Crystal record: ZrCr6Ge6 (P6/mmm)

The starting structure is a calculated one, made by putting other elements into a structure from the Materials Project or the Crystallography Open Database and relaxing it with the learned potential PET-OMat.

How was it computed?
VASP relaxed the cell in r2SCAN, with PBE PAW potentials (Cr, Ge_d, Zr_sv), a 500 eV cutoff, Gaussian smearing of 0.1 eV. A copy was also relaxed with PBEsol (Quantum ESPRESSO) and the machine-learned potential PET-OMat-S.

Computing times, on virtual CPUs of a shared Intel Xeon server
Method | k-points | One run
r2SCAN (VASP) | 8×8×4 | not given
r2SCAN (GPAW) | 8×8×4 | 5.1 min on 8 CPUs
PBEsol (Quantum ESPRESSO) | 8×8×4 | not given
MS-PBEl (VASP) | 8×8×4 | not given
SCAN (VASP) | 8×8×4 | not given
PET-OMat-S | n/a | under 1 s on 1 CPU
PBEsol+DMFT (w2dynamics) | 8×8×4 | not given
One run is the wall time to compute the 13-atom cell from scratch, at fixed geometry with those k-points, plus any analysis of its bands, orbitals and charges, which differs between methods. DMFT's k-points and times are for primitive cells, which can have fewer atoms, and one run covers its bands and all the iterations of its loop.

The properties listed below are for a state with no moment on Cr. The density of states is a broadened average over interpolated bands, and can be 20% or more from the value at the Fermi level itself. The k-mesh alone can make changes of about 3% in the density of states, so its trend here is hardly resolved.

Where are the atoms?
The crystal is hexagonal (P6/mmm). Its primitive cell in extended XYZ format, in Å:
13
Lattice="0 2.5051 -4.339 0 2.5051 4.339 8.234 0 0" pbc="T T T"
Cr 2.049 1.253 -2.169
Cr 6.185 1.253 -2.169
Cr 2.049 2.505 0
Cr 6.185 2.505 0
Cr 2.049 1.253 2.169
Cr 6.185 1.253 2.169
Ge 0 2.505 1.446
Ge 0 2.505 -1.446
Ge 4.117 2.505 1.446
Ge 4.117 2.505 -1.446
Ge 2.831 0 0
Ge 5.403 0 0
Zr 0 0 0

What does the calculation predict?
Property | Method and value
Formation energy (eV/atom) | r2SCAN gives −0.065, PBEsol gives −0.260, PET-OMat-S gives −0.195
Volume per atom (Å³) | r2SCAN gives 13.77, PBEsol gives 13.59, PET-OMat-S gives 14.06
Bulk modulus (GPa) | PET-OMat-S gives 159
Density of states within 0.4 eV of E_F (states/eV per atom) | r2SCAN gives 0.73, PBEsol gives 0.84

It has no band gap in r2SCAN, and the states at the Fermi level are mainly Cr d. Dynamical mean-field theory (PBEsol+DMFT in w2dynamics; U = 4.5 eV and J = 0.7 eV on Cr d) describes the paramagnet at 600 K. Such results depend on U and J. The paramagnet is a Fermi liquid. It has a mass enhancement of 1.4 and no large unscreened d moment.

What is known of its stability?
At 0 K, PET-OMat-S finds no imaginary vibration in a supercell of 52 atoms.